Relaxed structures: ZrTaNb6

Shear strain was applied to ZrTaNb6 between [001] and [010]. The strain is the decrease of the right angle between them, in hundredths of a radian. Indices refer to the conventional cell of the ordered crystal (Amm2). Only the atoms relaxed in the strained cells.

ZrTaNb6 (Amm2), relaxed in HISS:
{"group": "Amm2", "cell": {"a": 4.582, "b": 6.74, "c": 9.614}, "sites": [["Nb", "2a", 0, 0, 0.5094], ["Nb", "2b", 0.5, 0, 0.2505], ["Nb", "4d", 0, 0.2395, 0.2552], ["Nb", "4e", 0.5, 0.2255, 0.5046], ["Ta", "2b", 0.5, 0, 0.7655], ["Zr", "2a", 0, 0, 0.9931]]}

ZrTaNb6 (Amm2), +1.2% shear strain between [001] and [010], relaxed in r2SCAN:
{"group": "Pm", "cell": {"a": 5.799, "b": 4.64, "c": 5.865, "beta": 109.62}, "sites": [["Nb", "1a", 0.011, 0, 0.5015], ["Nb", "1a", 0.4987, 0, 0.9887], ["Nb", "1a", 0.5085, 0, 0.4912], ["Nb", "1b", 0.252, 0.5, 0.7493], ["Nb", "1b", 0.2702, 0.5, 0.2611], ["Nb", "1b", 0.7394, 0.5, 0.7292], ["Ta", "1b", 0.7601, 0.5, 0.2385], ["Zr", "1a", 0.9981, 0, 0.0025]]}

ZrTaNb6 (Amm2), +1.2% shear strain between [001] and [010], relaxed in PBEsol:
{"group": "Pm", "cell": {"a": 5.714, "b": 4.63, "c": 5.779, "beta": 109.59}, "sites": [["Nb", "1a", 0.0099, 0, 0.4996], ["Nb", "1a", 0.5003, 0, 0.99], ["Nb", "1a", 0.5079, 0, 0.492], ["Nb", "1b", 0.2529, 0.5, 0.7481], ["Nb", "1b", 0.2663, 0.5, 0.2579], ["Nb", "1b", 0.7427, 0.5, 0.7332], ["Ta", "1b", 0.7582, 0.5, 0.2408], ["Zr", "1a", 0.9999, 0, 0.0004]]}

ZrTaNb6 (Amm2), +1.2% shear strain between [001] and [010], relaxed in HSE06:
{"group": "Pm", "cell": {"a": 5.79, "b": 4.605, "c": 5.856, "beta": 109.28}, "sites": [["Nb", "1a", 0.0116, 0, 0.5038], ["Nb", "1a", 0.4967, 0, 0.9875], ["Nb", "1a", 0.5088, 0, 0.4909], ["Nb", "1b", 0.2515, 0.5, 0.7498], ["Nb", "1b", 0.2754, 0.5, 0.2646], ["Nb", "1b", 0.7358, 0.5, 0.7241], ["Ta", "1b", 0.763, 0.5, 0.2356], ["Zr", "1a", 0.9952, 0, 0.0057]]}

ZrTaNb6 (Amm2), +1.2% shear strain between [001] and [010], relaxed in HISS:
{"group": "Pm", "cell": {"a": 5.837, "b": 4.582, "c": 5.904, "beta": 109.93}, "sites": [["Nb", "1a", 0.0151, 0, 0.5052], ["Nb", "1a", 0.4949, 0, 0.9843], ["Nb", "1a", 0.5094, 0, 0.4906], ["Nb", "1b", 0.2513, 0.5, 0.7501], ["Nb", "1b", 0.2785, 0.5, 0.2694], ["Nb", "1b", 0.7307, 0.5, 0.7213], ["Ta", "1b", 0.7646, 0.5, 0.2339], ["Zr", "1a", 0.9936, 0, 0.0073]]}

ZrTaNb6 (Amm2), +2.4% shear strain between [001] and [010], relaxed in r2SCAN:
{"group": "Pm", "cell": {"a": 5.766, "b": 4.64, "c": 5.898, "beta": 109.62}, "sites": [["Nb", "1a", 0.0104, 0, 0.5012], ["Nb", "1a", 0.4991, 0, 0.989], ["Nb", "1a", 0.5083, 0, 0.4912], ["Nb", "1b", 0.2525, 0.5, 0.7499], ["Nb", "1b", 0.27, 0.5, 0.2613], ["Nb", "1b", 0.7397, 0.5, 0.7288], ["Ta", "1b", 0.7594, 0.5, 0.238], ["Zr", "1a", 0.9987, 0, 0.0024]]}

ZrTaNb6 (Amm2), +2.4% shear strain between [001] and [010], relaxed in PBEsol:
{"group": "Pm", "cell": {"a": 5.682, "b": 4.63, "c": 5.812, "beta": 109.59}, "sites": [["Nb", "1a", 0.0095, 0, 0.4994], ["Nb", "1a", 0.5005, 0, 0.9902], ["Nb", "1a", 0.5078, 0, 0.4921], ["Nb", "1b", 0.2532, 0.5, 0.7486], ["Nb", "1b", 0.2662, 0.5, 0.2581], ["Nb", "1b", 0.7429, 0.5, 0.7329], ["Ta", "1b", 0.7577, 0.5, 0.2405], ["Zr", "1a", 0.0001, 0, 0.0003]]}

ZrTaNb6 (Amm2), +2.4% shear strain between [001] and [010], relaxed in HSE06:
{"group": "Pm", "cell": {"a": 5.757, "b": 4.605, "c": 5.889, "beta": 109.29}, "sites": [["Nb", "1a", 0.0115, 0, 0.5038], ["Nb", "1a", 0.4972, 0, 0.9867], ["Nb", "1a", 0.5087, 0, 0.4906], ["Nb", "1b", 0.252, 0.5, 0.7505], ["Nb", "1b", 0.275, 0.5, 0.2654], ["Nb", "1b", 0.7354, 0.5, 0.7239], ["Ta", "1b", 0.7622, 0.5, 0.2352], ["Zr", "1a", 0.9961, 0, 0.0059]]}

ZrTaNb6 (Amm2), +2.4% shear strain between [001] and [010], relaxed in HISS:
{"group": "Pm", "cell": {"a": 5.804, "b": 4.582, "c": 5.937, "beta": 109.94}, "sites": [["Nb", "1a", 0.0148, 0, 0.5053], ["Nb", "1a", 0.4948, 0, 0.9839], ["Nb", "1a", 0.5093, 0, 0.4905], ["Nb", "1b", 0.252, 0.5, 0.7504], ["Nb", "1b", 0.2781, 0.5, 0.2689], ["Nb", "1b", 0.7313, 0.5, 0.7216], ["Ta", "1b", 0.764, 0.5, 0.2336], ["Zr", "1a", 0.9939, 0, 0.0077]]}

ZrTaNb6 (Amm2), +3.6% shear strain between [001] and [010], relaxed in r2SCAN:
{"group": "Pm", "cell": {"a": 5.733, "b": 4.64, "c": 5.931, "beta": 109.63}, "sites": [["Nb", "1a", 0.0099, 0, 0.5008], ["Nb", "1a", 0.4995, 0, 0.9893], ["Nb", "1a", 0.5081, 0, 0.4914], ["Nb", "1b", 0.253, 0.5, 0.7504], ["Nb", "1b", 0.2698, 0.5, 0.2615], ["Nb", "1b", 0.7399, 0.5, 0.7286], ["Ta", "1b", 0.7587, 0.5, 0.2378], ["Zr", "1a", 0.9991, 0, 0.0022]]}

ZrTaNb6 (Amm2), +3.6% shear strain between [001] and [010], relaxed in PBEsol:
{"group": "Pm", "cell": {"a": 5.649, "b": 4.63, "c": 5.844, "beta": 109.6}, "sites": [["Nb", "1a", 0.0091, 0, 0.4992], ["Nb", "1a", 0.5008, 0, 0.9905], ["Nb", "1a", 0.5076, 0, 0.4922], ["Nb", "1b", 0.2534, 0.5, 0.7489], ["Nb", "1b", 0.2662, 0.5, 0.2582], ["Nb", "1b", 0.7431, 0.5, 0.7326], ["Ta", "1b", 0.7574, 0.5, 0.2404], ["Zr", "1a", 0.0005, 0, 0]]}

ZrTaNb6 (Amm2), +3.6% shear strain between [001] and [010], relaxed in HSE06:
{"group": "Pm", "cell": {"a": 5.724, "b": 4.605, "c": 5.922, "beta": 109.29}, "sites": [["Nb", "1a", 0.0116, 0, 0.5038], ["Nb", "1a", 0.4977, 0, 0.986], ["Nb", "1a", 0.5086, 0, 0.4904], ["Nb", "1b", 0.2523, 0.5, 0.7508], ["Nb", "1b", 0.2743, 0.5, 0.2659], ["Nb", "1b", 0.7352, 0.5, 0.724], ["Ta", "1b", 0.7614, 0.5, 0.2353], ["Zr", "1a", 0.9969, 0, 0.0058]]}

ZrTaNb6 (Amm2), +3.6% shear strain between [001] and [010], relaxed in HISS:
{"group": "Pm", "cell": {"a": 5.771, "b": 4.582, "c": 5.97, "beta": 109.94}, "sites": [["Nb", "1a", 0.0145, 0, 0.5054], ["Nb", "1a", 0.4947, 0, 0.9834], ["Nb", "1a", 0.5092, 0, 0.4905], ["Nb", "1b", 0.2526, 0.5, 0.7505], ["Nb", "1b", 0.2777, 0.5, 0.2686], ["Nb", "1b", 0.7317, 0.5, 0.722], ["Ta", "1b", 0.7636, 0.5, 0.2335], ["Zr", "1a", 0.9941, 0, 0.0081]]}
